Relaxed structures: LaAsS

In LaAsS, every As atom was replaced by Sb or Bi. Each began in the structure of LaAsS, and the atoms and the lattice relaxed within its symmetry.

LaAsS (Pnma), relaxed in PBEsol (VASP):
{"group": "Pnma", "cell": {"a": 17.488, "b": 3.932, "c": 4.009}, "sites": [["As", "4c", 0.002, 0.25, 0.7058], ["La", "4c", 0.1468, 0.25, 0.2328], ["S", "4c", 0.1852, 0.75, 0.7349]]}

LaAsS (Pnma), relaxed in mBEEF (VASP):
{"group": "Pnma", "cell": {"a": 17.814, "b": 3.961, "c": 4.054}, "sites": [["As", "4c", 0.002, 0.25, 0.6996], ["La", "4c", 0.1459, 0.25, 0.2366], ["S", "4c", 0.1857, 0.75, 0.7394]]}

LaBiS (P4/nmm), relaxed in mBEEF (VASP):
{"group": "P4/nmm", "origin": 2, "cell": {"a": 4.284, "c": 9.125}, "sites": [["Bi", "2a", 0.25, 0.75, 0], ["La", "2c", 0.25, 0.25, 0.3131], ["S", "2c", 0.25, 0.25, 0.6269]]}

LaSbS (Pmmn), held on the lattice of LaAsS, relaxed in PBEsol (VASP):
{"group": "Pmmn", "origin": 2, "cell": {"a": 3.93, "b": 4.015, "c": 8.741}, "sites": [["La", "2a", 0.25, 0.25, 0.3065], ["S", "2a", 0.25, 0.25, 0.6321], ["Sb", "2b", 0.25, 0.75, 0.0015]]}
